Orthorhombic Ti3WSi4 from first principles

Ti3WSi4 was built from Ti3VSi4 (Pmm2; itself made from TiSi by substitution) by replacing V by W.

Structure relaxed by PBEsol in the program VASP. Relaxed separately: the machine-learned potential MACE-MPA-0, r2SCAN+rVV10 (VASP) and PW91 (Quantum ESPRESSO).

Computing times, on virtual CPUs of a shared server
Method | k-points | One run
PBEsol (VASP) | 10×5×9 | not given
PW91 (Quantum ESPRESSO) | 10×5×9 | 2.8 min on 8 CPUs
r2SCAN+rVV10 (VASP) | 10×5×9 | not given
MACE-MPA-0 | n/a | under 1 s on 1 CPU
One run is the wall time to compute the 8-atom cell from scratch, at fixed geometry with those k-points, plus any analysis of its bands, orbitals and charges, which differs between methods.

A machine-learned potential finds that this structure, once disturbed, distorts and gains at least 24 meV per atom. The density of states is a broadened average over interpolated bands, and can be 20% or more from the value at the Fermi level itself.

Property | PBEsol | MACE-MPA-0 | r2SCAN+rVV10 | PW91
Formation energy (eV/atom) | −0.457 | −0.380 | −0.381 | n/a
Volume per atom (Å³) | 14.18 | 14.56 | 14.35 | 14.72
Bulk modulus (GPa) | n/a | 172 | n/a | n/a
Density of states at E_F (states/eV per atom) | 0.59 | n/a | 0.52 | 0.61
Highest phonon at Γ (cm⁻¹) | n/a | 378 | n/a | n/a

It has no band gap in PBEsol, and the states at the Fermi level are mainly Ti d.

At 0 K, local-orbital PBE in the program SIESTA finds no imaginary vibration at the zone centre, though MACE-MPA-0 finds it unstable, with imaginary vibration at the zone centre (down to 36i cm⁻¹).

The crystal is orthorhombic (Pmmm). Its primitive cell in POSCAR format:
Ti3WSi4
1.0
3.485 0 0
0 7.506 0
0 0 4.3373
Si Ti W
4 3 1
Direct
0 0.749 0.5508
0 0.251 0.5508
0.5 0.248 0.0508
0.5 0.752 0.0508
0.5 0.5 0.5508
0.5 0 0.5508
0 0 0.0508
0 0.5 0.0508